Computed properties of YPdAs (P63mc)

The starting structure is a calculated one from the Open Quantum Materials Database.

We optimised the atoms and lattice with plane-wave r2SCAN in our DFT code, keeping the symmetry. We then ran RPA@r2SCAN (VASP) on the result. For comparison we relaxed it with the hybrid HSE06 (our DFT code) and PBEsol (our DFT code).

Computing times, on virtual CPUs of a shared AMD EPYC server
Method | k-points | One run
r2SCAN (our DFT code) | 10×10×5 | 37 s on 1 CPU
r2SCAN (GPAW) | 10×10×5 | not given
PBEsol (our DFT code) | 10×10×5 | 34 s on 1 CPU
TPSS (VASP) | 10×10×5 | not given
mBEEF (VASP) | 10×10×5 | not given
HSE06 (our DFT code) | 8×8×4 | 51 s on 4 CPUs
RPA@r2SCAN (VASP) | n/a | not given
One run is the wall time to compute the 6-atom cell from scratch, at fixed geometry with those k-points, plus any analysis of its bands, orbitals and charges, which differs between methods. The RPA's time for a cell covers about twenty starts of its program, on the primitive cell and several k-meshes, which count as one run.

The RPA's numerical error is about 5 meV per atom in a crystal with a clear gap and 15 in one without, or at times three times that, so it doesn't resolve smaller differences. HSE06 tends to make a metal's bands too wide and its moments too large, so a GGA is often nearer to measurement. The density of states is a broadened average over interpolated bands, and can be 20% or more from the value at the Fermi level itself.

Property | r2SCAN | HSE06 | PBEsol | RPA@r2SCAN
Formation energy (eV/atom) | −1.311 | −1.429 | −1.213 | −1.288
Volume per atom (Å³) | 19.92 | 19.76 | 19.29 | n/a
Bulk modulus (GPa) | n/a | 108 | 112 | n/a
Density of states at E_F (states/eV per atom) | 0.34 | 0.12 | 0.18 | n/a
Shear modulus (GPa) | n/a | 45 | 47 | n/a
Debye temperature from elasticity (K) | n/a | 301 | 307 | n/a
Highest phonon at Γ (cm⁻¹) | 214 | 214 | 220 | n/a

It has no band gap in r2SCAN. It has none in HSE06 either.

At 0 K, r2SCAN finds no imaginary vibration at the zone centre.

Hexagonal, P63mc (No. 186), with a = 4.308 Å, c = 7.436 Å
As 2b (2/3, 1/3, 0.274)
Y 2a (0, 0, 0.500)
Pd 2b (1/3, 2/3, 0.226)